Monoclinic TiCoB2 from first principles

This crystal was derived from TiB (Pnma) by making a 2 + 2 superlattice of Ti and V (010) planes, then replacing V by Co.

r2SCAN: meta-GGA DFT (VASP), gave the structure
PBEsol: plane-wave DFT (GPAW), relaxed for itself
PET-OMat-S: machine-learned potential, relaxed for itself
LDA: plane-wave DFT (VASP), at the r2SCAN geometry

Computing times, on virtual CPUs of a shared Intel Xeon server
Method | k-points | One run
r2SCAN (VASP) | 7×5×5 | not given
r2SCAN (GPAW) | 7×5×5 | 5.5 min on 8 CPUs
PBEsol (GPAW) | 7×5×5 | 2.9 min on 8 CPUs
LDA (VASP) | 7×5×5 | not given
OFR2 (VASP) | 7×5×5 | not given
PET-OMat-S | n/a | under 1 s on 1 CPU
One run is the wall time to compute the 16-atom cell from scratch, at fixed geometry with those k-points, plus any analysis of its bands, orbitals and charges, which differs between methods.

The properties listed below are for a state with no moment on Co. The density of states is a broadened average over interpolated bands, and can be 20% or more from the value at the Fermi level itself.

The crystal is monoclinic (P21/c). Its primitive cell in POSCAR format:
TiCoB2
1.0
4.3017 0 0
0 5.8066 0.024
0 0.0244 5.8213
B Co Ti
8 4 4
Direct
0.3943 0.9674 0.1338
0.3942 0.968 0.6171
0.6057 0.0326 0.3662
0.6058 0.032 0.8829
0.8943 0.5326 0.3662
0.8942 0.532 0.8829
0.1057 0.4674 0.1338
0.1058 0.468 0.6171
0.8687 0.8162 0.1293
0.1313 0.1838 0.3707
0.3687 0.6838 0.3707
0.6313 0.3162 0.1293
0.8858 0.8281 0.6098
0.1142 0.1719 0.8902
0.3858 0.6719 0.8902
0.6142 0.3281 0.6098

Property | Method and value
Formation energy (eV/atom) | r2SCAN gives −0.512, PBEsol gives −0.602, PET-OMat-S gives −0.557
Volume per atom (Å³) | r2SCAN gives 9.09, PBEsol gives 8.94, PET-OMat-S gives 9.18
Bulk modulus (GPa) | PET-OMat-S gives 216
Density of states within 0.4 eV of E_F (states/eV per atom) | r2SCAN gives 0.54, PBEsol gives 0.57, LDA gives 0.59

It has no band gap in r2SCAN, and the states at the Fermi level are mainly Co d and Ti d.

At 0 K, PET-OMat-S finds no imaginary vibration in a supercell of 32 atoms.